Si5C2Ge3 (Cm)

The starting structure is that of SiGe (F-43m), with 2/5 of the Ge replaced by C in one ordered arrangement.

How was it computed?
PBEsol: plane-wave DFT, gave the structure
MACE-MPA-0: machine-learned potential, relaxed for itself

Computing times, on virtual CPUs of a shared Intel Xeon (Granite Rapids) server
Method | k-points | One run
PBEsol | 10×10×10 | 2.8 min on 4 CPUs
r2SCAN | 10×10×10 | 4.4 min on 2 CPUs
MACE-MPA-0 | n/a | under 1 s on 1 CPU
One run is the wall time to compute the 10-atom cell from scratch, at fixed geometry with those k-points, plus any analysis of its bands, orbitals and charges, which differs between methods.

The formation energy's elemental references include diamond-cubic C. The density of states is a broadened average over interpolated bands, and can be 20% or more from the value at the Fermi level itself.

What does the calculation predict?
Method | Formation energy (eV/atom) | Volume per atom (Å³) | Bulk modulus (GPa) | Density of states at E_F (states/eV per atom)
PBEsol | 0.215 | 16.01 | n/a | 0.12
MACE-MPA-0 | 0.224 | 16.24 | 91 | n/a

It has no band gap in PBEsol, and the states at the Fermi level are mainly Si p and Ge p.

What is known of its stability?
At 0 K, MACE-MPA-0 finds no imaginary vibration in a supercell of 80 atoms. In PBEsol it is unstable against its elements.

Where are the atoms?
The crystal is monoclinic (Cm). Its primitive cell in JSON:
{"lattice_angstrom": [[0.0, -3.5251, 0.0], [5.8334, 1.7626, -0.0108], [1.577, -1.7626, 7.7848]], "species": ["C", "C", "Si", "Si", "Si", "Si", "Si", "Ge", "Ge", "Ge"], "fractional": [[0.2416, 0.2505, 0.7673], [0.8514, 0.6384, 0.9356], [0.0092, 0.9705, 0.952], [0.7879, 0.2226, 0.6467], [0.6401, 0.4387, 0.1586], [0.3613, 0.5545, 0.8319], [0.2142, 0.8277, 0.3993], [0.0463, 0.4469, 0.3543], [0.6332, 0.8486, 0.5822], [0.4648, 0.0516, 0.1221]]}